Relaxed structures: Ti3PtSi4

Biaxial strain was applied to Ti3PtSi4 in the (001) plane. Positive strain is tensile. Indices refer to the conventional cell of the ordered crystal (Pm). The atoms and the rest of the lattice relaxed, so that the only stress is the imposed one.

Ti3PtSi4 (Pm), -1.6% biaxial strain in the (001) plane, relaxed in PBEsol (GPAW):
{"group": "Pm", "cell": {"a": 4.849, "b": 3.658, "c": 6.5, "beta": 90.96}, "sites": [["Pt", "1a", 0.6213, 0, 0.3427], ["Si", "1a", 0.1465, 0, 0.4489], ["Si", "1a", 0.3545, 0, 0.9501], ["Si", "1b", 0.6475, 0.5, 0.0534], ["Si", "1b", 0.8497, 0.5, 0.5371], ["Ti", "1a", 0.8779, 0, 0.8107], ["Ti", "1b", 0.1405, 0.5, 0.1745], ["Ti", "1b", 0.3621, 0.5, 0.6825]]}

Ti3PtSi4 (Pm), -0.8% biaxial strain in the (001) plane, relaxed in PBEsol (GPAW):
{"group": "Pm", "cell": {"a": 4.888, "b": 3.688, "c": 6.423, "beta": 91.22}, "sites": [["Pt", "1a", 0.6192, 0, 0.343], ["Si", "1a", 0.1453, 0, 0.4486], ["Si", "1a", 0.3562, 0, 0.95], ["Si", "1b", 0.6477, 0.5, 0.0543], ["Si", "1b", 0.8497, 0.5, 0.5368], ["Ti", "1a", 0.8782, 0, 0.8129], ["Ti", "1b", 0.1416, 0.5, 0.174], ["Ti", "1b", 0.3621, 0.5, 0.6804]]}

Ti3PtSi4 (Pm), +0.8% biaxial strain in the (001) plane, relaxed in PBEsol (GPAW):
{"group": "Pm", "cell": {"a": 4.967, "b": 3.747, "c": 6.277, "beta": 91.82}, "sites": [["Pt", "1a", 0.615, 0, 0.3431], ["Si", "1a", 0.1429, 0, 0.448], ["Si", "1a", 0.3593, 0, 0.9497], ["Si", "1b", 0.6489, 0.5, 0.0564], ["Si", "1b", 0.8492, 0.5, 0.536], ["Ti", "1a", 0.8782, 0, 0.8173], ["Ti", "1b", 0.1447, 0.5, 0.1732], ["Ti", "1b", 0.3617, 0.5, 0.6763]]}

Ti3PtSi4 (Pm), +1.6% biaxial strain in the (001) plane, relaxed in PBEsol (GPAW):
{"group": "Pm", "cell": {"a": 5.006, "b": 3.777, "c": 6.209, "beta": 92.27}, "sites": [["Pt", "1a", 0.6121, 0, 0.3436], ["Si", "1a", 0.1413, 0, 0.4478], ["Si", "1a", 0.361, 0, 0.9496], ["Si", "1b", 0.6504, 0.5, 0.0577], ["Si", "1b", 0.8486, 0.5, 0.5351], ["Ti", "1a", 0.8778, 0, 0.8189], ["Ti", "1b", 0.1475, 0.5, 0.1731], ["Ti", "1b", 0.3612, 0.5, 0.6744]]}

Ti3PtSi4 (Pm), +1.6% biaxial strain in the (001) plane, other dimensions held, relaxed in PBEsol (GPAW):
{"group": "Pm", "cell": {"a": 5.007, "b": 3.777, "c": 6.348, "beta": 91.52}, "sites": [["Pt", "1a", 0.6158, 0, 0.3452], ["Si", "1a", 0.144, 0, 0.4474], ["Si", "1a", 0.3594, 0, 0.9491], ["Si", "1b", 0.6479, 0.5, 0.0579], ["Si", "1b", 0.8488, 0.5, 0.5352], ["Ti", "1a", 0.8792, 0, 0.816], ["Ti", "1b", 0.1445, 0.5, 0.1729], ["Ti", "1b", 0.3605, 0.5, 0.6764]]}
